Relaxed structures: PtNiTe2

Films of PtNiTe2 with (10-10) faces were cut to different thicknesses. Each has the bulk's composition, and bare surfaces. The in-plane lattice was held at the bulk's, and all atoms relaxed.

The (10-10) surface of PtNiTe2 (P-3m1), 3.6 Å film, relaxed in PBE (VASP):
4
Lattice="4.173 0 0 0 5.4208 0 0 0 15.4093" pbc="T T F"
Te 0 1.417 6.683
Pt 2.087 0 7.705
Ni 2.087 2.71 7.705
Te 0 4.004 8.727

The (10-10) surface of PtNiTe2 (P-3m1), 7.2 Å film, relaxed in PBE (VASP):
8
Lattice="4.173 0 0 0 5.4208 0 0 0 19.0232" pbc="T T F"
Te 0 1.358 6.633
Pt 2.087 5.365 7.773
Ni 2.087 2.609 7.858
Te 0 3.962 8.784
Te 2.087 1.459 10.239
Ni 0 2.812 11.165
Pt 0 0.056 11.25
Te 2.087 4.062 12.39

The (10-10) surface of PtNiTe2 (P-3m1), 10.8 Å film, relaxed in PBE (VASP):
12
Lattice="4.173 0 0 0 5.4208 0 0 0 22.6372" pbc="T T F"
Te 0 1.369 6.591
Pt 2.087 5.375 7.733
Ni 2.087 2.637 7.834
Te 0 3.986 8.813
Te 2.087 1.455 10.199
Pt 0 0 11.319
Ni 0 2.71 11.319
Te 2.087 3.966 12.439
Te 0 1.435 13.825
Ni 2.087 2.783 14.803
Pt 2.087 0.046 14.905
Te 0 4.052 16.046

The (10-10) surface of PtNiTe2 (P-3m1), 14.5 Å film, relaxed in PBE (VASP):
16
Lattice="4.173 0 0 0 5.4208 0 0 0 26.2511" pbc="T T F"
Te 0 1.381 6.594
Pt 2.087 5.382 7.727
Ni 2.087 2.656 7.823
Te 0 4.007 8.827
Te 2.087 1.468 10.179
Pt 0 0.016 11.266
Ni 0 2.73 11.322
Te 2.087 3.99 12.489
Te 0 1.431 13.762
Ni 2.087 2.691 14.929
Pt 2.087 5.405 14.985
Te 0 3.953 16.072
Te 2.087 1.413 17.424
Ni 0 2.765 18.428
Pt 0 0.039 18.524
Te 2.087 4.04 19.657
